Crystal record: Co2NiPtB4 (Cm)

Co2NiPtB4 was built from CoNiB2 (C2/m; itself made from NiB by substitution) by replacing 50% of the Ni by Pt in an ordered pattern.

We optimised the atoms and lattice with plane-wave r2SCAN in our DFT code, keeping the symmetry. For comparison we relaxed it with the hybrid HSE06 (our DFT code), PBEsol (our DFT code) and the hybrid HSEsol+SOC (our DFT code).

Computing times, on virtual CPUs of a shared AMD EPYC server
Method | k-points | One run
r2SCAN (our DFT code) | 14×14×6 | 4.2 min on 1 CPU
PBEsol (our DFT code) | 14×14×6 | 2.7 min on 1 CPU
LAK (VASP) | 14×14×6 | not given
HSE06 (our DFT code) | 11×11×5 | 3.1 min on 6 CPUs
HSEsol+SOC (our DFT code) | 11×11×5 | 14 min on 16 CPUs
RPA@r2SCAN (VASP) | n/a | not given
One run is the wall time to compute the 8-atom cell from scratch, at fixed geometry with those k-points, plus any analysis of its bands, orbitals and charges, which differs between methods. The RPA's time for a cell covers about twenty starts of its program, on the primitive cell and several k-meshes, which count as one run.

The properties listed below are for a state with no moment on Co or Ni. HSE06 tends to make a metal's bands too wide and its moments too large, so a GGA is often nearer to measurement. HSEsol+SOC tends to make a metal's bands too wide and its moments too large, so a GGA is often nearer to measurement. HSEsol is HSE06's screened hybrid on PBEsol in place of PBE. The density of states is a broadened average over interpolated bands, and can be 20% or more from the value at the Fermi level itself.

data_Co2NiPtB4
_symmetry_space_group_name_H-M 'Cm'
_symmetry_Int_Tables_number 8
_cell_length_a 7.346
_cell_length_b 3.046
_cell_length_c 6.09
_cell_angle_alpha 90
_cell_angle_beta 90.16
_cell_angle_gamma 90
loop_
_atom_site_label
_atom_site_fract_x
_atom_site_fract_y
_atom_site_fract_z
B1 0.434 0 0.3707
B2 0.566 0 0.6399
B3 0.4246 0 0.8776
B4 0.5705 0 0.1082
Co1 0.1406 0 0.8735
Co2 0.8591 0 0.1139
Pt1 0.1519 0 0.3742
Ni1 0.8532 0 0.6419

At 0 K, PBEsol finds no imaginary vibration at the zone centre. The RPA's numerical error is about 5 meV per atom in a crystal with a clear gap and 15 in one without, or at times three times that, so it doesn't resolve smaller differences. Its formation energies count from magnetic elements whose own energies can be 0.1 to 0.2 eV per atom off. In RPA@r2SCAN (VASP), at the r2SCAN geometry, this crystal's formation energy from the elements is −0.086 eV/atom.

Formation energy (eV/atom): r2SCAN gives −0.128, HSE06 gives −0.048, PBEsol gives −0.244
Volume per atom (Å³): r2SCAN gives 8.52, HSE06 gives 8.40, PBEsol gives 8.44, HSEsol+SOC gives 8.24
Bulk modulus (GPa): r2SCAN gives 296, PBEsol gives 303
Density of states within 0.4 eV of E_F (states/eV per atom): r2SCAN gives 0.40, HSE06 gives 0.27, PBEsol gives 0.44, HSEsol+SOC gives 0.26
Shear modulus (GPa): r2SCAN gives 110, PBEsol gives 109
Debye temperature from elasticity (K): r2SCAN gives 539, PBEsol gives 537

It has no band gap in r2SCAN. It has none in HSE06 or HSEsol+SOC either.